BaSnCuSe3 (P21/m)

The starting structure is a calculated one from the Alexandria database (agm005032940).

Method
The geometry is from r2SCAN (VASP, 520 eV cutoff) under symmetry constraints. Values from PBEsol (VASP) and the machine-learned potential MACE-MPA-0 follow a separate relaxation.

Computing times, on virtual CPUs of a shared Intel Xeon server
Method | k-points | One run
r2SCAN (VASP) | 4×8×4 | not given
r2SCAN (GPAW) | 4×8×4 | 8.3 min on 8 CPUs
PBEsol (VASP) | 4×8×4 | not given
v2-sregTM (VASP) | 4×8×4 | not given
HSE06 (VASP) | 2×4×2 | not given
MACE-MPA-0 | n/a | under 1 s on 1 CPU
One run is the wall time to compute the 12-atom cell from scratch, at fixed geometry with those k-points, plus any analysis of its bands, orbitals and charges, which differs between methods.

The density of states is a broadened average over interpolated bands, and can be 20% or more from the value at the Fermi level itself.

Properties
Formation energy (eV/atom): r2SCAN gives −0.989, PBEsol gives −0.876, MACE-MPA-0 gives −0.882
Volume per atom (Å³): r2SCAN gives 27.18, PBEsol gives 26.17, MACE-MPA-0 gives 28.36
Bulk modulus (GPa): MACE-MPA-0 gives 32
Density of states within 0.4 eV of E_F (states/eV per atom): r2SCAN gives 0.44, PBEsol gives 0.44

It has no band gap in r2SCAN, and the states at the Fermi level are mainly Se p, Sn s and Cu d.

Stability
At 0 K, MACE-MPA-0 finds no imaginary vibration in a supercell of 48 atoms.

Structure
data_BaSnCuSe3
_symmetry_space_group_name_H-M 'P21/m'
_symmetry_Int_Tables_number 11
_cell_length_a 8.91
_cell_length_b 4.192
_cell_length_c 9.076
_cell_angle_alpha 90
_cell_angle_beta 105.81
_cell_angle_gamma 90
loop_
_atom_site_label
_atom_site_fract_x
_atom_site_fract_y
_atom_site_fract_z
Cu1 0.0683 0.75 0.5797
Se1 0.8823 0.25 0.138
Se2 0.4473 0.25 0.1781
Se3 0.2117 0.25 0.5322
Sn1 0.3387 0.25 0.8535
Ba1 0.1864 0.75 0.2448